Relaxed structures: In3Ga3P5As

In In3Ga3P5As, every P atom was replaced by N or Sb. Each began in the structure of In3Ga3P5As, and the atoms and the lattice relaxed within its symmetry.

In3Ga3P5As (P3m1), relaxed in r2SCAN:
{"group": "P3m1", "cell": {"a": 4.035, "c": 19.897}, "sites": [["As", "1a", 0, 0, 0.4614], ["Ga", "1a", 0, 0, 0.8346], ["Ga", "1b", "1/3", "2/3", 0.9898], ["Ga", "1c", "2/3", "1/3", 0.6793], ["In", "1a", 0, 0, 0.3299], ["In", "1b", "1/3", "2/3", 0.5146], ["In", "1c", "2/3", "1/3", 0.155], ["P", "1a", 0, 0, 0.9535], ["P", "1b", "1/3", "2/3", 0.1081], ["P", "1b", "1/3", "2/3", 0.6428], ["P", "1c", "2/3", "1/3", 0.2827], ["P", "1c", "2/3", "1/3", 0.7982]]}

In3Ga3P5As (P3m1), relaxed in PBEsol:
{"group": "P3m1", "cell": {"a": 4.021, "c": 19.821}, "sites": [["As", "1a", 0, 0, 0.4613], ["Ga", "1a", 0, 0, 0.8345], ["Ga", "1b", "1/3", "2/3", 0.9897], ["Ga", "1c", "2/3", "1/3", 0.6791], ["In", "1a", 0, 0, 0.3298], ["In", "1b", "1/3", "2/3", 0.5149], ["In", "1c", "2/3", "1/3", 0.1551], ["P", "1a", 0, 0, 0.9536], ["P", "1b", "1/3", "2/3", 0.1082], ["P", "1b", "1/3", "2/3", 0.6429], ["P", "1c", "2/3", "1/3", 0.2827], ["P", "1c", "2/3", "1/3", 0.7982]]}

In3Ga3N5As (P3m1), unstable to distortion according to a learned potential, relaxed in r2SCAN:
{"group": "P3m1", "cell": {"a": 3.272, "c": 19.581}, "sites": [["As", "1a", 0, 0, 0.4198], ["Ga", "1a", 0, 0, 0.8529], ["Ga", "1b", "1/3", "2/3", 0.9841], ["Ga", "1c", "2/3", "1/3", 0.7216], ["In", "1a", 0, 0, 0.2842], ["In", "1b", "1/3", "2/3", 0.5774], ["In", "1c", "2/3", "1/3", 0.1279], ["N", "1a", 0, 0, 0.9521], ["N", "1b", "1/3", "2/3", 0.082], ["N", "1b", "1/3", "2/3", 0.6907], ["N", "1c", "2/3", "1/3", 0.2363], ["N", "1c", "2/3", "1/3", 0.821]]}

In3Ga3N5As (P3m1), unstable to distortion according to a learned potential, relaxed in PBEsol:
{"group": "P3m1", "cell": {"a": 3.265, "c": 19.416}, "sites": [["As", "1a", 0, 0, 0.4236], ["Ga", "1a", 0, 0, 0.8517], ["Ga", "1b", "1/3", "2/3", 0.9841], ["Ga", "1c", "2/3", "1/3", 0.7192], ["In", "1a", 0, 0, 0.2866], ["In", "1b", "1/3", "2/3", 0.5742], ["In", "1c", "2/3", "1/3", 0.1293], ["N", "1a", 0, 0, 0.9519], ["N", "1b", "1/3", "2/3", 0.0829], ["N", "1b", "1/3", "2/3", 0.6884], ["N", "1c", "2/3", "1/3", 0.2383], ["N", "1c", "2/3", "1/3", 0.8197]]}

In3Ga3Sb5As (P3m1), relaxed in PBEsol:
{"group": "P3m1", "cell": {"a": 4.418, "c": 21.661}, "sites": [["As", "1a", 0, 0, 0.4635], ["Ga", "1a", 0, 0, 0.8312], ["Ga", "1b", "1/3", "2/3", 0.9921], ["Ga", "1c", "2/3", "1/3", 0.6705], ["In", "1a", 0, 0, 0.3423], ["In", "1b", "1/3", "2/3", 0.5014], ["In", "1c", "2/3", "1/3", 0.1636], ["Sb", "1a", 0, 0, 0.9537], ["Sb", "1b", "1/3", "2/3", 0.1142], ["Sb", "1b", "1/3", "2/3", 0.632], ["Sb", "1c", "2/3", "1/3", 0.2927], ["Sb", "1c", "2/3", "1/3", 0.7929]]}
